Computed properties of TiTa5C6 (P-3m1)

TiTa5C6 was derived from ZrTa5C6 (P-3m1; itself made from TaC by substitution) by replacing Zr by Ti.

PBE: plane-wave DFT (Quantum ESPRESSO), gave the structure
PET-OMAD-S: machine-learned potential, relaxed for itself

Computing times, on virtual CPUs of a shared server
Method | k-points | One run
PBE (Quantum ESPRESSO) | 11×11×2 | 2.9 min on 8 CPUs
PET-OMAD-S | n/a | under 1 s on 1 CPU
One run is the wall time to compute the 12-atom cell from scratch, at fixed geometry with those k-points, plus any analysis of its bands, orbitals and charges, which differs between methods.

The density of states is a broadened average over interpolated bands, and can be 20% or more from the value at the Fermi level itself. The formation energy's elemental references include diamond-cubic C.

Method | Formation energy (eV/atom) | Volume per atom (Å³) | Bulk modulus (GPa) | Density of states within 0.4 eV of E_F (states/eV per atom)
PBE | −0.720 | 11.04 | n/a | 0.31
PET-OMAD-S | −0.754 | 10.78 | 293 | n/a

It has no band gap in PBE.

At 0 K, PET-OMAD-S finds no imaginary vibration in a supercell of 48 atoms.

The crystal is trigonal (P-3m1). Its primitive cell in POSCAR format:
TiTa5C6
1.0
3.1519 0 0
-1.576 2.7297 0
0 0 15.4039
C Ti Ta
6 1 5
Direct
0.3333 0.6667 0.916
0 0 0.7479
0.6667 0.3333 0.581
0.3333 0.6667 0.419
0 0 0.2521
0.6667 0.3333 0.084
0 0 0.5
0 0 0
0.6667 0.3333 0.832
0.3333 0.6667 0.6631
0.6667 0.3333 0.3369
0.3333 0.6667 0.168